Relaxed structures: AgInSn

In AgInSn, a fraction x of the Ag atoms was replaced by Au. Every composition used one cell of 12 atoms with 4 of these sites, and the atoms and the lattice relaxed.

Ag3AuIn4Sn4 (P-43m), relaxed in PBEsol (VASP):
{"group": "P-43m", "cell": {"a": 6.616}, "sites": [["Ag", "3c", 0, 0.5, 0.5], ["Au", "1a", 0, 0, 0], ["In", "4e", 0.2498, 0.2498, 0.7502], ["Sn", "4e", 0.2498, 0.2498, 0.2498]]}

AgAuIn2Sn2 (P-4m2), relaxed in r2SCAN (VASP):
{"group": "P-4m2", "cell": {"a": 4.704, "c": 6.687}, "sites": [["Ag", "1a", 0, 0, 0], ["Au", "1c", 0.5, 0.5, 0.5], ["In", "2g", 0, 0.5, 0.2512], ["Sn", "2g", 0, 0.5, 0.7492]]}

AgAuIn2Sn2 (P-4m2), relaxed in PBEsol (VASP):
{"group": "P-4m2", "cell": {"a": 4.672, "c": 6.63}, "sites": [["Ag", "1a", 0, 0, 0], ["Au", "1c", 0.5, 0.5, 0.5], ["In", "2g", 0, 0.5, 0.2506], ["Sn", "2g", 0, 0.5, 0.7496]]}

AgAu3In4Sn4 (P-43m), relaxed in PBEsol (VASP):
{"group": "P-43m", "cell": {"a": 6.614}, "sites": [["Ag", "1b", 0.5, 0.5, 0.5], ["Au", "3d", 0, 0, 0.5], ["In", "4e", 0.2497, 0.2497, 0.2497], ["Sn", "4e", 0.2498, 0.2498, 0.7502]]}

AuInSn (F-43m), relaxed in r2SCAN (VASP):
{"group": "F-43m", "cell": {"a": 6.652}, "sites": [["Au", "4a", 0, 0, 0], ["In", "4d", 0.25, 0.25, 0.75], ["Sn", "4c", 0.25, 0.25, 0.25]]}
